Relaxed structures: TaNbCo4

Biaxial strain was applied to TaNbCo4 in the (0001) plane. Positive strain is tensile. The atoms and the rest of the lattice relaxed, so that the only stress is the imposed one.

TaNbCo4 (P-3m1), -2% biaxial strain in the (0001) plane, spin-polarized, relaxed in PBE (VASP):
{"group": "P-3m1", "cell": {"a": 4.672, "c": 7.851}, "sites": [["Co", "1a", 0, 0, 0], ["Co", "1b", 0, 0, 0.5], ["Co", "6i", 0.1675, 0.335, 0.7491], ["Nb", "2d", "1/3", "2/3", 0.0665], ["Ta", "2d", "1/3", "2/3", 0.4322]]}

TaNbCo4 (P-3m1), -1% biaxial strain in the (0001) plane, spin-polarized, relaxed in PBE (VASP):
{"group": "P-3m1", "cell": {"a": 4.719, "c": 7.789}, "sites": [["Co", "1a", 0, 0, 0], ["Co", "1b", 0, 0, 0.5], ["Co", "6i", 0.1681, 0.3362, 0.7488], ["Nb", "2d", "1/3", "2/3", 0.0644], ["Ta", "2d", "1/3", "2/3", 0.4335]]}

TaNbCo4 (P-3m1), +1% biaxial strain in the (0001) plane, spin-polarized, relaxed in PBE (VASP):
{"group": "P-3m1", "cell": {"a": 4.815, "c": 7.672}, "sites": [["Co", "1a", 0, 0, 0], ["Co", "1b", 0, 0, 0.5], ["Co", "6i", 0.1692, 0.3384, 0.7485], ["Nb", "2d", "1/3", "2/3", 0.0618], ["Ta", "2d", "1/3", "2/3", 0.4356]]}

TaNbCo4 (P-3m1), +2% biaxial strain in the (0001) plane, spin-polarized, relaxed in PBE (VASP):
{"group": "P-3m1", "cell": {"a": 4.862, "c": 7.616}, "sites": [["Co", "1a", 0, 0, 0], ["Co", "1b", 0, 0, 0.5], ["Co", "6i", 0.1696, 0.3392, 0.7485], ["Nb", "2d", "1/3", "2/3", 0.0609], ["Ta", "2d", "1/3", "2/3", 0.4365]]}

TaNbCo4 (P-3m1), +2% biaxial strain in the (0001) plane, other dimensions held, spin-polarized, relaxed in PBE (VASP):
{"group": "P-3m1", "cell": {"a": 4.862, "c": 7.729}, "sites": [["Co", "1a", 0, 0, 0], ["Co", "1b", 0, 0, 0.5], ["Co", "6i", 0.1693, 0.3386, 0.7483], ["Nb", "2d", "1/3", "2/3", 0.0612], ["Ta", "2d", "1/3", "2/3", 0.4362]]}
